Relaxed structures: BiSbS3

Sheets with different numbers of (100) layers were taken from layered BiSbS3, stacked as in the bulk. Indices refer to the conventional cell of the ordered crystal (Pnma). Each sheet stands free in vacuum, and its atoms and in-plane lattice relaxed.

BiSbS3 (Pnma), relaxed in PBE+D3(BJ) (VASP):
{"group": "Pnma", "cell": {"a": 11.067, "b": 3.916, "c": 11.012}, "sites": [["Bi", "4c", 0.0027, 0.25, 0.3296], ["S", "4c", 0.0519, 0.25, 0.8749], ["S", "4c", 0.1253, 0.75, 0.4399], ["S", "4c", 0.2119, 0.25, 0.1916], ["Sb", "4c", 0.1574, 0.75, 0.0379]]}

A sheet of BiSbS3 (Pnma), 1 layer, relaxed in PBE+D3(BJ) (VASP):
10
Lattice="9.152 0 0 0 3.9124 0 0 0 17.6945" pbc="T T F"
S 8.071 2.934 5.742
Sb 0.145 0.978 6.911
S 4.004 0.978 7.284
Bi 5.865 2.934 7.827
S 1.426 2.934 8.836
S 7.726 0.978 8.858
Bi 3.287 0.978 9.867
S 5.148 2.934 10.41
Sb 9.007 2.934 10.783
S 1.081 0.978 11.953

A sheet of BiSbS3 (Pnma), 2 layers, relaxed in PBE+D3(BJ) (VASP):
20
Lattice="10.9847 0 0 0 3.9014 0 0 0 23.2579" pbc="T T F"
S 8.945 2.926 6.372
Sb 10.526 0.975 7.093
S 6.045 0.975 7.285
S 1.452 2.926 8.276
Bi 7.27 2.926 8.588
Bi 3.612 0.975 9.003
S 9.623 0.975 9.382
S 4.899 2.926 10.29
Sb 0.43 2.926 10.569
S 2.123 0.975 11.251
S 7.615 2.926 12.007
Sb 5.923 0.975 12.689
S 10.391 0.975 12.968
S 4.131 2.926 13.876
Bi 9.104 2.926 14.255
Bi 1.777 0.975 14.67
S 6.944 0.975 14.982
S 0.552 2.926 15.973
Sb 5.034 2.926 16.165
S 3.453 0.975 16.885
